Relaxed structures: Ta2WRu

In Ta2WRu, every W atom was replaced by Cr or Nb. Each began in the structure of Ta2WRu, and the atoms and the lattice relaxed within its symmetry.

Ta2WRu (Fm-3m), relaxed in LDA (ABINIT):
{"group": "Fm-3m", "cell": {"a": 6.29}, "sites": [["Ru", "4b", 0, 0, 0.5], ["Ta", "8c", 0.25, 0.25, 0.25], ["W", "4a", 0, 0, 0]]}

Ta2WRu (Fm-3m), relaxed in rSCAN (VASP):
{"group": "Fm-3m", "cell": {"a": 6.376}, "sites": [["Ru", "4b", 0, 0, 0.5], ["Ta", "8c", 0.25, 0.25, 0.25], ["W", "4a", 0, 0, 0]]}

Ta2WRu (Fm-3m), relaxed in rMS-RPBEl (VASP):
{"group": "Fm-3m", "cell": {"a": 6.366}, "sites": [["Ru", "4b", 0, 0, 0.5], ["Ta", "8c", 0.25, 0.25, 0.25], ["W", "4a", 0, 0, 0]]}

Ta2CrRu (Fm-3m), relaxed in rMS-RPBEl (VASP):
{"group": "Fm-3m", "cell": {"a": 6.229}, "sites": [["Cr", "4a", 0, 0, 0], ["Ru", "4b", 0, 0, 0.5], ["Ta", "8c", 0.25, 0.25, 0.25]]}

Ta2NbRu (Fm-3m), relaxed in LDA (ABINIT):
{"group": "Fm-3m", "cell": {"a": 6.331}, "sites": [["Nb", "4a", 0, 0, 0], ["Ru", "4b", 0, 0, 0.5], ["Ta", "8c", 0.25, 0.25, 0.25]]}

Ta2NbRu (Fm-3m), relaxed in rSCAN (VASP):
{"group": "Fm-3m", "cell": {"a": 6.433}, "sites": [["Nb", "4a", 0, 0, 0], ["Ru", "4b", 0, 0, 0.5], ["Ta", "8c", 0.25, 0.25, 0.25]]}

Ta2NbRu (Fm-3m), relaxed in rMS-RPBEl (VASP):
{"group": "Fm-3m", "cell": {"a": 6.411}, "sites": [["Nb", "4a", 0, 0, 0], ["Ru", "4b", 0, 0, 0.5], ["Ta", "8c", 0.25, 0.25, 0.25]]}

Ta2CrRu (Fm-3m), held on the lattice of Ta2WRu, spin-polarized, relaxed in r2SCAN (VASP):
{"group": "Fm-3m", "cell": {"a": 6.386}, "sites": [["Cr", "4a", 0, 0, 0], ["Ru", "4b", 0, 0, 0.5], ["Ta", "8c", 0.25, 0.25, 0.25]]}

Ta2CrRu (Fm-3m), held on the lattice of Ta2WRu, spin-polarized, relaxed in PBEsol (VASP):
{"group": "Fm-3m", "cell": {"a": 6.346}, "sites": [["Cr", "4a", 0, 0, 0], ["Ru", "4b", 0, 0, 0.5], ["Ta", "8c", 0.25, 0.25, 0.25]]}

Ta2CrRu (Fm-3m), held on the lattice of Ta2WRu, spin-polarized, relaxed in LDA (ABINIT):
{"group": "Fm-3m", "cell": {"a": 6.29}, "sites": [["Cr", "4a", 0, 0, 0], ["Ru", "4b", 0, 0, 0.5], ["Ta", "8c", 0.25, 0.25, 0.25]]}

Ta2CrRu (Fm-3m), held on the lattice of Ta2WRu, spin-polarized, relaxed in rMS-RPBEl (VASP):
{"group": "Fm-3m", "cell": {"a": 6.366}, "sites": [["Cr", "4a", 0, 0, 0], ["Ru", "4b", 0, 0, 0.5], ["Ta", "8c", 0.25, 0.25, 0.25]]}
